Relaxed structures: TlAlSSe

One point defect at a time was put into TlAlSSe: S vacancy; Al-on-Se antisite. The perfect cell has 28 atoms. Its lattice was held, and the atoms relaxed.

A neutral S vacancy in TlAlSSe (R3m), 28-atom cell, relaxed in PBEsol (VASP):
{"group": "R3", "cell": {"a": 9.664, "c": 22.6}, "sites": [["Al", "3a", 0, 0, 0.572], ["Al", "9b", 0.0532, 0.7802, 0.2368], ["Al", "9b", 0.1393, 0.431, 0.5761], ["S", "9b", 0.0373, 0.8029, 0.9653], ["S", "9b", 0.1502, 0.431, 0.2967], ["Se", "3a", 0, 0, 0.8461], ["Se", "9b", 0.063, 0.8234, 0.5054], ["Se", "9b", 0.1539, 0.4407, 0.8545], ["Tl", "3a", 0, 0, 0.0755], ["Tl", "9b", 0.0807, 0.8325, 0.7386], ["Tl", "9b", 0.1533, 0.4382, 0.063]]}

A neutral Al-on-Se antisite in TlAlSSe (R3m), 28-atom cell, relaxed in PBEsol (VASP):
{"group": "R3", "cell": {"a": 9.664, "c": 22.6}, "sites": [["Al", "3a", 0, 0, 0.2893], ["Al", "3a", 0, 0, 0.5383], ["Al", "9b", 0.0458, 0.8086, 0.9553], ["Al", "9b", 0.1311, 0.415, 0.2954], ["S", "3a", 0, 0, 0.0107], ["S", "9b", 0.0468, 0.8152, 0.6765], ["S", "9b", 0.1523, 0.4297, 0.0134], ["Se", "9b", 0.056, 0.8101, 0.2258], ["Se", "9b", 0.1401, 0.4229, 0.5593], ["Tl", "3a", 0, 0, 0.7831], ["Tl", "9b", 0.0529, 0.8032, 0.4493], ["Tl", "9b", 0.1435, 0.4247, 0.7844]]}
